Computed properties of YCuP (I41md)

The starting structure is a calculated one from the Alexandria database (agm002122236).

We optimised the atoms and lattice with plane-wave r2SCAN in our DFT code, keeping the symmetry. We then ran mTASK (VASP) on the result. For comparison we relaxed it with PBEsol (our DFT code) and the machine-learned potential MACE-MPA-0.

Computing times, on virtual CPUs of a shared AMD EPYC server
Method | k-points | One run
r2SCAN (our DFT code) | 10×10×10 | 73 s on 1 CPU
r2SCAN (VASP) | 10×10×10 | not given
PBEsol (our DFT code) | 10×10×10 | 42 s on 1 CPU
mTASK (VASP) | 10×10×10 | not given
r2SCAN+SOC (our DFT code) | 10×10×10 | 88 s on 2 CPUs
HSE06 (our DFT code) | 10×10×10 | 84 s on 12 CPUs
MACE-MPA-0 | n/a | under 1 s on 1 CPU
One run is the wall time to compute the 6-atom cell from scratch, at fixed geometry with those k-points, plus any analysis of its bands, orbitals and charges, which differs between methods.

The formation energy's elemental references include orthorhombic P. mTASK is a more strongly nonlocal form of the meta-GGA TASK, made for the gaps of low-dimensional materials. The density of states is a broadened average over interpolated bands, and can be 20% or more from the value at the Fermi level itself.

The crystal is tetragonal (I41md). Its primitive cell in JSON:
{"lattice_angstrom": [[0.0, -3.9242, 0.0], [-3.9242, 0.0, 0.0], [1.9621, -1.9621, -6.8262]], "species": ["P", "P", "Cu", "Cu", "Y", "Y"], "fractional": [[0.5832, 0.4168, 0.8336], [0.3332, 0.1668, 0.3336], [0.4176, 0.5824, 0.1647], [0.1676, 0.3324, 0.6647], [0.9998, 0.0002, 0.0003], [0.7498, 0.7502, 0.5003]]}

At 0 K, PBEsol finds no imaginary vibration at the zone centre.

Formation energy (eV/atom): r2SCAN gives −1.156, PBEsol gives −1.097, MACE-MPA-0 gives −1.004
Volume per atom (Å³): r2SCAN gives 17.52, PBEsol gives 17.04, MACE-MPA-0 gives 17.76
Bulk modulus (GPa): PBEsol gives 122, MACE-MPA-0 gives 107
Density of states at E_F (states/eV per atom): r2SCAN gives 0.40, PBEsol gives 0.44, mTASK gives 0.33
Shear modulus (GPa): PBEsol gives 79, MACE-MPA-0 gives 64
Debye temperature from elasticity (K): PBEsol gives 466, MACE-MPA-0 gives 423

It has no band gap in r2SCAN. It has none in HSE06 either.